Relaxed structures: GeSi3C4

Hydrostatic pressure was applied to GeSi3C4. The atoms and the lattice relaxed at each pressure.

GeSi3C4 (Pmm2), unstable to distortion according to a learned potential, relaxed in LDA (VASP):
{"group": "Pmm2", "cell": {"a": 2.576, "b": 2.817, "c": 12.042}, "sites": [["C", "1a", 0, 0, 0.4771], ["C", "1b", 0, 0.5, 0.4017], ["C", "1c", 0.5, 0, 0.5468], ["C", "1d", 0.5, 0.5, 0.3322], ["Ge", "1a", 0, 0, 0.0425], ["Si", "1b", 0, 0.5, 0.8212], ["Si", "1c", 0.5, 0, 0.2296], ["Si", "1d", 0.5, 0.5, 0.6488]]}

GeSi3C4 (Pmm2), at 1 GPa, relaxed in r2SCAN+rVV10 (VASP):
{"group": "Pmm2", "cell": {"a": 2.594, "b": 2.843, "c": 12.096}, "sites": [["C", "1a", 0, 0, 0.4768], ["C", "1b", 0, 0.5, 0.4017], ["C", "1c", 0.5, 0, 0.5477], ["C", "1d", 0.5, 0.5, 0.3309], ["Ge", "1a", 0, 0, 0.0482], ["Si", "1b", 0, 0.5, 0.8164], ["Si", "1c", 0.5, 0, 0.2311], ["Si", "1d", 0.5, 0.5, 0.6472]]}

GeSi3C4 (Pmm2), at 1 GPa, relaxed in rev-vdW-DF2 (Quantum ESPRESSO):
{"group": "Pmm2", "cell": {"a": 2.6, "b": 2.846, "c": 12.167}, "sites": [["C", "1a", 0, 0, 0.4768], ["C", "1b", 0, 0.5, 0.4017], ["C", "1c", 0.5, 0, 0.5469], ["C", "1d", 0.5, 0.5, 0.3318], ["Ge", "1a", 0, 0, 0.0459], ["Si", "1b", 0, 0.5, 0.8187], ["Si", "1c", 0.5, 0, 0.2306], ["Si", "1d", 0.5, 0.5, 0.6476]]}

GeSi3C4 (Pmm2), at 1 GPa, relaxed in LDA (VASP):
{"group": "Pmm2", "cell": {"a": 2.571, "b": 2.81, "c": 12.004}, "sites": [["C", "1a", 0, 0, 0.4772], ["C", "1b", 0, 0.5, 0.4017], ["C", "1c", 0.5, 0, 0.5471], ["C", "1d", 0.5, 0.5, 0.332], ["Ge", "1a", 0, 0, 0.0415], ["Si", "1b", 0, 0.5, 0.8222], ["Si", "1c", 0.5, 0, 0.229], ["Si", "1d", 0.5, 0.5, 0.6494]]}

GeSi3C4 (Pmm2), at 2 GPa, relaxed in r2SCAN+rVV10 (VASP):
{"group": "Pmm2", "cell": {"a": 2.589, "b": 2.834, "c": 12.059}, "sites": [["C", "1a", 0, 0, 0.4769], ["C", "1b", 0, 0.5, 0.4016], ["C", "1c", 0.5, 0, 0.5479], ["C", "1d", 0.5, 0.5, 0.3308], ["Ge", "1a", 0, 0, 0.047], ["Si", "1b", 0, 0.5, 0.8175], ["Si", "1c", 0.5, 0, 0.2303], ["Si", "1d", 0.5, 0.5, 0.648]]}

GeSi3C4 (Pmm2), at 2 GPa, relaxed in rev-vdW-DF2 (Quantum ESPRESSO):
{"group": "Pmm2", "cell": {"a": 2.594, "b": 2.838, "c": 12.109}, "sites": [["C", "1a", 0, 0, 0.4771], ["C", "1b", 0, 0.5, 0.4016], ["C", "1c", 0.5, 0, 0.5474], ["C", "1d", 0.5, 0.5, 0.3315], ["Ge", "1a", 0, 0, 0.0437], ["Si", "1b", 0, 0.5, 0.8205], ["Si", "1c", 0.5, 0, 0.2295], ["Si", "1d", 0.5, 0.5, 0.6487]]}

GeSi3C4 (Pmm2), at 2 GPa, relaxed in LDA (VASP):
{"group": "Pmm2", "cell": {"a": 2.566, "b": 2.803, "c": 11.97}, "sites": [["C", "1a", 0, 0, 0.4773], ["C", "1b", 0, 0.5, 0.4016], ["C", "1c", 0.5, 0, 0.5473], ["C", "1d", 0.5, 0.5, 0.3318], ["Ge", "1a", 0, 0, 0.0406], ["Si", "1b", 0, 0.5, 0.823], ["Si", "1c", 0.5, 0, 0.2285], ["Si", "1d", 0.5, 0.5, 0.65]]}

GeSi3C4 (Pmm2), at 4 GPa, relaxed in r2SCAN+rVV10 (VASP):
{"group": "Pmm2", "cell": {"a": 2.579, "b": 2.818, "c": 11.967}, "sites": [["C", "1a", 0, 0, 0.4773], ["C", "1b", 0, 0.5, 0.4014], ["C", "1c", 0.5, 0, 0.5486], ["C", "1d", 0.5, 0.5, 0.3303], ["Ge", "1a", 0, 0, 0.0436], ["Si", "1b", 0, 0.5, 0.8204], ["Si", "1c", 0.5, 0, 0.2286], ["Si", "1d", 0.5, 0.5, 0.6498]]}

GeSi3C4 (Pmm2), at 4 GPa, relaxed in rev-vdW-DF2 (Quantum ESPRESSO):
{"group": "Pmm2", "cell": {"a": 2.584, "b": 2.822, "c": 12.035}, "sites": [["C", "1a", 0, 0, 0.4773], ["C", "1b", 0, 0.5, 0.4015], ["C", "1c", 0.5, 0, 0.5478], ["C", "1d", 0.5, 0.5, 0.3311], ["Ge", "1a", 0, 0, 0.0416], ["Si", "1b", 0, 0.5, 0.8224], ["Si", "1c", 0.5, 0, 0.2283], ["Si", "1d", 0.5, 0.5, 0.65]]}

GeSi3C4 (Pmm2), at 4 GPa, relaxed in LDA (VASP):
{"group": "Pmm2", "cell": {"a": 2.557, "b": 2.789, "c": 11.91}, "sites": [["C", "1a", 0, 0, 0.4774], ["C", "1b", 0, 0.5, 0.4015], ["C", "1c", 0.5, 0, 0.5476], ["C", "1d", 0.5, 0.5, 0.3315], ["Ge", "1a", 0, 0, 0.039], ["Si", "1b", 0, 0.5, 0.8245], ["Si", "1c", 0.5, 0, 0.2274], ["Si", "1d", 0.5, 0.5, 0.651]]}
